Hexagonal TiWAlSi from first principles

TiWAlSi was built from TiWAlC (P-6m2; itself made from Nb2AlC by substitution) by replacing C by Si.

How was it computed?
The geometry is from PBEsol (420 eV cutoff) under symmetry constraints.

Computing times, on virtual CPUs of a shared Intel Xeon (Granite Rapids) server
Method | k-points | One run
PBEsol | 13×13×3 | 75 s on 1 CPU
r2SCAN | 13×13×3 | 61 s on 1 CPU
One run is the wall time to compute the 8-atom cell from scratch, at fixed geometry with those k-points, plus any analysis of its bands, orbitals and charges, which differs between methods.

The density of states is a broadened average over interpolated bands, and can be 20% or more from the value at the Fermi level itself.

Where are the atoms?
The crystal is hexagonal (P-6m2). Its primitive cell in extended XYZ format, in Å:
8
Lattice="3.3365 0 0 -1.6682 2.8895 0 0 0 13.5139" pbc="T T T"
Si 0 0 10.228
Si 0 0 3.286
Al 0 1.926 6.757
Al 1.668 0.963 0
Ti 1.668 0.963 4.778
Ti 1.668 0.963 8.736
W 0 1.926 11.674
W 0 1.926 1.84

What does the calculation predict?
Formation energy (eV/atom): PBEsol gives 0.022
Volume per atom (Å³): PBEsol gives 16.29
Bulk modulus (GPa): PBEsol gives 134
Density of states at E_F (states/eV per atom): PBEsol gives 0.59
Shear modulus (GPa): PBEsol gives 55
Debye temperature from elasticity (K): PBEsol gives 361
Highest phonon at Γ (cm⁻¹): PBEsol gives 458

It has no band gap in PBEsol, and the states at the Fermi level are mainly Ti d and W d. The machine-learned potential MACE-MPA-0 has no result, as it relaxes the crystal to another structure.

What is known of its stability?
At 0 K, PBEsol finds no imaginary vibration in a supercell of 144 atoms. In PBEsol it is unstable against its elements.